Tetragonal MgAgZn2Se4 from first principles

The starting structure is a calculated one from the Alexandria database (agm004872711).

Our DFT code relaxed the cell in r2SCAN, with our DFT code's soft PAW datasets, plane waves to 500 eV, Gaussian smearing of 0.1 eV. A copy was also relaxed with the hybrid HSE06 (our DFT code), PBEsol (our DFT code) and the machine-learned potential PET-OMAD-S.

Computing times, on virtual CPUs of a shared AMD EPYC server
Method | k-points | One run
r2SCAN (our DFT code) | 9×9×9 | 2.5 min on 1 CPU
PBEsol (our DFT code) | 9×9×9 | 90 s on 1 CPU
MS0 (VASP) | 9×9×9 | not given
r2SCAN+SOC (our DFT code) | 9×9×9 | 2.3 min on 2 CPUs
HSE06 (our DFT code) | 7×7×7 | 56 s on 12 CPUs
PET-OMAD-S | n/a | under 1 s on 1 CPU
One run is the wall time to compute the 8-atom cell from scratch, at fixed geometry with those k-points, plus any analysis of its bands, orbitals and charges, which differs between methods.

HSE06 tends to make a metal's bands too wide and its moments too large, so a GGA is often nearer to measurement. The density of states is a broadened average over interpolated bands, and can be 20% or more from the value at the Fermi level itself. A review of the runs doubts the density of states, as the average over energy may be far from the value at the Fermi level itself, and can even change the other way.

Tetragonal, I-42m (No. 121), with a = 5.640 Å, c = 12.270 Å
Mg 2b (0, 0, 1/2)
Zn 4d (0, 1/2, 1/4)
Se 8i (0.253, 0.253, 0.1343)
Ag 2a (0, 0, 0)

At 0 K, r2SCAN finds no imaginary vibration at the zone centre, though PBEsol finds almost no stiffness against one strain.

Formation energy (eV/atom): r2SCAN gives −0.718, HSE06 gives −0.692, PBEsol gives −0.558, PET-OMAD-S gives −0.561
Volume per atom (Å³): r2SCAN gives 24.40, HSE06 gives 24.70, PBEsol gives 23.90, PET-OMAD-S gives 23.87
Bulk modulus (GPa): PET-OMAD-S gives 56
Density of states at E_F (states/eV per atom): r2SCAN gives 0.59, HSE06 gives 0.50, PBEsol gives 0.56
Highest phonon at Γ (cm⁻¹): r2SCAN gives 288, HSE06 gives 277, PBEsol gives 284, PET-OMAD-S gives 289

It has no band gap in r2SCAN, and the states at the Fermi level are mainly Se p. It has none in HSE06 either.